Trigonal MgMn3O7 from first principles

The starting structure is that of ZnMn3O7 (R-3), with Zn replaced by Mg.

VASP relaxed the atoms and the lattice in PBE+U, with PBE PAW potentials (O, Mg, Mn_pv), a 520 eV cutoff, Gaussian smearing of 0.05 eV, U = 3.9 eV on Mn d and 4×4×4 k-points along the computed cell's own vectors. r2SCAN was run once at that geometry, with no U, from the same starting spins. The spins are collinear and spin–orbit coupling is left out, so no moment has an orbital part. An atom's moment is the part within a sphere round it, so the atoms' moments needn't add up to the cell's. In a test, such moments on V to Ni lay typically 0.2 to 0.4 μB from measured ordered moments. In a test, a search of spin orders like the one below ended with antiparallel spins for three in four known antiferromagnets, and with parallel ones for seven in eight ferromagnets.

Computing times, on virtual CPUs of a shared server
Method | k-points | Work | Runs | Total CPU time
PBE+U (VASP) | 4×4×4 | 1 cell of 22 atoms, relaxed | 4 | 96 min
r2SCAN (VASP) | 4×4×4 | 1 cell of 22 atoms, fixed geometry | 1 | 42 min
A total includes any relaxation, mostly from another method's geometry, and further runs for band edges, spin states, other properties or references, whose cells and meshes can differ.

The PBE+U formation energy is against the pure elements, each relaxed by the same method but with no U on Mn. It includes the fitted corrections of Wang et al. (2021) that the Materials Project uses: −0.687 eV for each O and −1.668 eV for each Mn. In a test on known compounds, such values lay typically 0.05 eV per atom from measured enthalpies, and over 0.18 in one case of ten. It doesn't show whether the crystal is stable against other compounds.

The crystal is trigonal (R-3). Its 22-atom cell in JSON:
{"lattice_angstrom": [[3.8315, 2.2121, 4.9155], [-3.8315, 2.2121, 4.9155], [0.0, -4.4242, 4.9155]], "species": ["O", "O", "O", "O", "O", "O", "O", "O", "O", "O", "O", "O", "O", "O", "Mg", "Mg", "Mn", "Mn", "Mn", "Mn", "Mn", "Mn"], "fractional": [[0.556, 0.8391, 0.4074], [0.4074, 0.556, 0.8391], [0.8391, 0.4074, 0.556], [0.444, 0.1609, 0.5926], [0.5926, 0.444, 0.1609], [0.1609, 0.5926, 0.444], [0.1334, 0.9818, 0.6713], [0.6713, 0.1334, 0.9818], [0.9818, 0.6713, 0.1334], [0.8666, 0.0182, 0.3287], [0.3287, 0.8666, 0.0182], [0.0182, 0.3287, 0.8666], [0.2652, 0.2652, 0.2652], [0.7348, 0.7348, 0.7348], [0.8716, 0.8716, 0.8716], [0.1284, 0.1284, 0.1284], [0.5791, 0.1401, 0.2842], [0.2842, 0.5791, 0.1401], [0.1401, 0.2842, 0.5791], [0.4209, 0.8599, 0.7158], [0.7158, 0.4209, 0.8599], [0.8599, 0.7158, 0.4209]]}

Spin moments in μB, in the same order of atoms:
PBE+U: −0.10 −0.10 −0.10 −0.10 −0.10 −0.10 −0.06 −0.06 −0.06 −0.06 −0.06 −0.06 −0.08 −0.08 0.01 0.01 3.16 3.16 3.16 3.16 3.16 3.16
r2SCAN: −0.01 −0.01 −0.01 −0.01 −0.01 −0.01 0.02 0.02 0.02 0.02 0.02 0.02 −0.03 −0.03 0.01 0.01 2.93 2.93 2.93 2.93 2.93 2.93

Property | Method and value
Net spin moment of the 22-atom cell | PBE+U gives 18.00 μB, r2SCAN gives 18.00 μB
Formation energy | PBE+U gives −2.063 eV/atom
Volume | PBE+U gives 11.36 Å³ per atom

In PBE+U the state given has parallel spins, and a gap at the computed k-points. Its spins started with sizes of 5 μB on Mn. The crystal was first relaxed from a start with parallel spins, and two other patterns of signs were then tried at that geometry. The first state is the one given. The nearest other had antiparallel spins that cancel, and lay 25 meV per atom of Mn above it. An order that wasn't tried may lie lower. The relaxation kept the symmetry of the atoms and their starting spins. Any distortions of under 0.02 Å were then averaged out.